AuAgSn4 (Fd-3m)

This crystal was modelled from AuCuSn4 (P4/mmm) by replacing Cu by Ag, then rearranging the Ag and Au atoms into a pattern of space group Fd-3m.

Structure relaxed by r2SCAN in the program VASP. Relaxed separately: PBEsol (VASP) and the machine-learned potential PET-OMat-S.

Computing times, on virtual CPUs of a shared AMD EPYC server
Method | k-points | One run
r2SCAN (VASP) | 5×5×5 | not given
r2SCAN (GPAW) | 5×5×5 | 44 min on 8 CPUs
PBEsol (VASP) | 5×5×5 | not given
PET-OMat-S | n/a | under 1 s on 1 CPU
One run is the wall time to compute the 24-atom cell from scratch, at fixed geometry with those k-points, plus any analysis of its bands, orbitals and charges, which differs between methods.

The density of states is a broadened average over interpolated bands, and can be 20% or more from the value at the Fermi level itself.

Property | r2SCAN | PBEsol | PET-OMat-S
Formation energy (eV/atom) | 0.048 | −0.075 | −0.054
Volume per atom (Å³) | 25.39 | 24.79 | 26.08
Bulk modulus (GPa) | n/a | n/a | 54
Density of states within 0.4 eV of E_F (states/eV per atom) | 0.45 | 0.47 | n/a

It has no band gap in r2SCAN, and the states at the Fermi level are mainly Sn p and Sn s.

At 0 K, PET-OMat-S finds no imaginary vibration at the zone centre. In r2SCAN another ordering, of space group R-3m, lies 5 meV/atom lower.

The crystal is cubic, Fd-3m (No. 227, origin choice 1), with a = 13.458 Å. Its sites are Ag 16c (0.1250, 0.1250, 0.1250); Au 16d (0.1250, 0.1250, 0.6250); Sn 48f (0, 0, 0.2496), 8a (0, 0, 0), 8b (0, 0, 1/2).